Tetragonal NiAgCu2 from first principles

The starting structure is that of AgCu3 (I4/mmm), with 1/3 of the Cu replaced by Ni in one ordered arrangement.

VASP relaxed the cell in r2SCAN, with PBE PAW potentials (Ni, Cu, Ag), a 500 eV cutoff, Gaussian smearing of 0.1 eV. A copy was also relaxed with PBEsol (Quantum ESPRESSO) and the machine-learned potential PET-OMat-S.

Computing times, on virtual CPUs of a shared AMD EPYC server
Method | k-points | One run
r2SCAN (VASP) | 14×14×14 | not given
r2SCAN (GPAW) | 14×14×14 | 8.1 min on 8 CPUs
PBEsol (Quantum ESPRESSO) | 14×14×14 | not given
r2SCAN+rVV10 (VASP) | 14×14×14 | not given
PET-OMat-S | n/a | under 1 s on 1 CPU
One run is the wall time to compute the 4-atom cell from scratch, at fixed geometry with those k-points, plus any analysis of its bands, orbitals and charges, which differs between methods.

The properties listed below are for a state with no moment on Ni. The Fermi velocity is from interpolated bands, which at times puts it 10 to 20% too low. The density of states is a broadened average over interpolated bands, and can be 20% or more from the value at the Fermi level itself.

The crystal is tetragonal (I-4m2). Its primitive cell in fractional coordinates:
a, b, c = 4.513, 4.513, 4.513 Å; α, β, γ = 131.47°, 131.47°, 71.06°
Ni 0.75 0.25 0.5
Cu 0.25 0.75 0.5
Cu 0.5 0.5 0
Ag 0 0 0

Property | Method and value
Formation energy (eV/atom) | r2SCAN gives 0.162, PBEsol gives 0.137, PET-OMat-S gives 0.125
Volume per atom (Å³) | r2SCAN gives 12.63, PBEsol gives 12.36, PET-OMat-S gives 12.96
Bulk modulus (GPa) | PET-OMat-S gives 142
Density of states at E_F (states/eV per atom) | r2SCAN gives 0.45, PBEsol gives 0.48
Shear modulus (GPa) | PET-OMat-S gives 44
Highest phonon at Γ (cm⁻¹) | PET-OMat-S gives 235
Mean Fermi velocity (10⁵ m/s) | r2SCAN gives 6.1, PBEsol gives 5.8

It has no band gap in r2SCAN. The force field EAM disagrees on the shear modulus, giving 20 GPa.

At 0 K, local-orbital PBEsol in the program SIESTA finds no imaginary vibration at the zone centre. In r2SCAN it is unstable against its elements.